Relaxed structures: In2GeSiO7

Biaxial strain was applied to In2GeSiO7 in the (001) plane. Positive strain is tensile. Indices refer to the conventional cell of the ordered crystal (Cm). The atoms and the rest of the lattice relaxed, so that the only stress is the imposed one.

In2GeSiO7 (Cm), relaxed in PBEsol (GPAW):
{"group": "Cm", "cell": {"a": 6.519, "b": 8.803, "c": 4.87, "beta": 101.49}, "sites": [["Ge", "2a", 0.2468, 0, 0.4039], ["In", "4b", 0.004, 0.3066, 0.9993], ["O", "2a", 0.0763, 0.5, 0.3109], ["O", "2a", 0.3794, 0, 0.7588], ["O", "2a", 0.4796, 0.5, 0.4415], ["O", "4b", 0.2477, 0.1746, 0.2196], ["O", "4b", 0.269, 0.3462, 0.7807], ["Si", "2a", 0.2766, 0.5, 0.5857]]}

In2GeSiO7 (Cm), -1% biaxial strain in the (001) plane, relaxed in PBEsol (GPAW):
{"group": "Cm", "cell": {"a": 6.454, "b": 8.715, "c": 4.911, "beta": 100.95}, "sites": [["Ge", "2a", 0.2522, 0, 0.4057], ["In", "4b", 0.004, 0.3056, 0.9987], ["O", "2a", 0.0733, 0.5, 0.3148], ["O", "2a", 0.3751, 0, 0.7614], ["O", "2a", 0.4792, 0.5, 0.435], ["O", "4b", 0.2493, 0.1771, 0.2229], ["O", "4b", 0.2684, 0.3455, 0.7783], ["Si", "2a", 0.2766, 0.5, 0.5834]]}

In2GeSiO7 (Cm), -2% biaxial strain in the (001) plane, relaxed in PBEsol (GPAW):
{"group": "Cm", "cell": {"a": 6.389, "b": 8.627, "c": 4.954, "beta": 100.44}, "sites": [["Ge", "2a", 0.2568, 0, 0.4075], ["In", "4b", 0.004, 0.3048, 0.9982], ["O", "2a", 0.0712, 0.5, 0.3181], ["O", "2a", 0.3713, 0, 0.763], ["O", "2a", 0.479, 0.5, 0.4299], ["O", "4b", 0.2506, 0.1793, 0.2256], ["O", "4b", 0.2679, 0.3448, 0.7761], ["Si", "2a", 0.2765, 0.5, 0.5815]]}

In2GeSiO7 (Cm), -3% biaxial strain in the (001) plane, relaxed in PBEsol (GPAW):
{"group": "Cm", "cell": {"a": 6.323, "b": 8.539, "c": 4.999, "beta": 99.97}, "sites": [["Ge", "2a", 0.2605, 0, 0.4094], ["In", "4b", 0.0041, 0.3041, 0.9979], ["O", "2a", 0.07, 0.5, 0.3211], ["O", "2a", 0.3679, 0, 0.764], ["O", "2a", 0.4788, 0.5, 0.4257], ["O", "4b", 0.2517, 0.1812, 0.2279], ["O", "4b", 0.2675, 0.344, 0.774], ["Si", "2a", 0.2764, 0.5, 0.5802]]}

In2GeSiO7 (Cm), -3% biaxial strain in the (001) plane, other dimensions held, relaxed in PBEsol (GPAW):
{"group": "Cm", "cell": {"a": 6.323, "b": 8.539, "c": 4.864, "beta": 101.14}, "sites": [["Ge", "2a", 0.2424, 0.5, 0.5939], ["In", "4b", 0.4945, 0.1961, 0.001], ["O", "2a", 0.0257, 0, 0.5898], ["O", "2a", 0.1375, 0.5, 0.2293], ["O", "2a", 0.4331, 0, 0.6833], ["O", "4b", 0.2313, 0.1554, 0.2262], ["O", "4b", 0.2443, 0.3154, 0.7633], ["Si", "2a", 0.221, 0, 0.4229]]}
